Relaxed structures: Ga3Al2P4As

One point defect at a time was put into Ga3Al2P4As: P vacancy (site 3 of 4); Ga-on-P antisite (site 3 of 4); H interstitial. The perfect cell has 30 atoms. Its lattice was held, and the atoms relaxed.

A neutral P vacancy (site 3 of 4) in Ga3Al2P4As (Cm), 30-atom cell, spin-polarized, relaxed in PBEsol (VASP):
29
Lattice="-6.4445 -5.8325 0.0022 -6.4445 5.8325 0.0022 4.6897 0 -8.2794" pbc="T T T"
Al -7.962 0 -8.214
P 0.6 -1.979 -7.838
P 0.6 1.979 -7.838
Al -5.342 -1.801 -6.71
Al -5.342 1.801 -6.71
Al 1.206 0 -6.621
P -2.985 -1.909 -6.272
P -9.327 0 -6.254
P -2.985 1.909 -6.272
Ga -2.365 -3.881 -5.017
Ga -2.316 0 -5.04
Ga -2.365 3.881 -5.017
P -6.476 -1.938 -4.612
P 0.01 0 -4.569
P -6.476 1.938 -4.612
Ga -5.89 -3.873 -3.329
Ga -5.984 0 -3.334
Ga -5.89 3.873 -3.329
As -3.541 0 -2.916
As -3.495 -3.916 -2.84
As -3.495 3.916 -2.84
Ga -2.874 -1.918 -1.587
Ga -2.874 1.918 -1.587
Ga -9.473 0 -1.316
P -6.952 -3.926 -1.207
P -7.062 0 -1.23
P -6.952 3.926 -1.207
Al -6.424 -1.934 -0.024
Al -6.424 1.934 -0.024

A neutral Ga-on-P antisite (site 3 of 4) in Ga3Al2P4As (Cm), 30-atom cell, spin-polarized, relaxed in PBEsol (VASP):
30
Lattice="-6.4445 -5.8325 0.0022 -6.4445 5.8325 0.0022 4.6897 0 -8.2794" pbc="T T T"
Al 4.589 0 -8.248
P 0.587 -1.921 -7.851
Ga -5.865 0 -7.869
P 0.587 1.921 -7.851
Al -5.252 -2.027 -6.568
Al 1.159 0 -6.591
Al -5.252 2.027 -6.568
P -2.91 -1.943 -6.247
P 3.48 0 -6.179
P -2.91 1.943 -6.247
Ga -2.302 -3.876 -5.026
Ga -2.327 0 -5.039
Ga -2.302 3.876 -5.026
P -0.032 0 -4.554
P -6.447 -1.962 -4.534
P -6.447 1.962 -4.534
Ga -5.931 -3.911 -3.293
Ga -5.88 0 -3.349
Ga -5.931 3.911 -3.293
As -3.52 -3.907 -2.92
As -3.493 0 -2.912
As -3.52 3.907 -2.92
Ga -2.919 -1.963 -1.609
Ga -9.269 0 -1.59
Ga -2.919 1.963 -1.609
P -6.954 0 -1.274
P -7.044 -3.888 -1.221
P -7.044 3.888 -1.221
Al -6.43 -1.94 -0.026
Al -6.43 1.94 -0.026

A neutral H interstitial in Ga3Al2P4As (Cm), 30-atom cell, relaxed in PBEsol (VASP):
31
Lattice="-6.4445 -5.8325 0.0022 -6.4445 5.8325 0.0022 4.6897 0 -8.2794" pbc="T T T"
P 0.653 -1.944 -7.815
P -5.814 -0.009 -7.827
P 0.631 1.954 -7.83
Al -5.14 -1.944 -6.658
Al 1.222 0.01 -6.607
Al -5.222 1.934 -6.605
P -2.881 -5.749 -6.275
P -2.881 1.861 -6.275
P -2.823 -1.944 -6.226
Ga -3.199 3.888 -5.194
Ga -2.247 -3.877 -4.996
Ga -2.247 -0.012 -4.996
H -7.547 -1.944 -4.821
P -6.144 -1.944 -4.503
P 0.057 -0.01 -4.545
P -6.387 1.955 -4.542
Ga -5.848 -3.941 -3.275
Ga -5.848 0.053 -3.275
Ga -5.899 3.888 -3.273
As -3.452 -3.895 -2.881
As -3.452 0.007 -2.881
As -3.499 3.888 -2.814
Ga -2.885 -1.944 -1.571
Ga -9.274 0.016 -1.558
Ga -2.829 1.928 -1.56
P -6.953 -3.887 -1.211
P -6.953 -0.002 -1.211
P -7.016 3.888 -1.206
Al -6.346 -1.944 0
Al -12.816 -0.012 -0.019
Al -6.371 1.956 -0.022
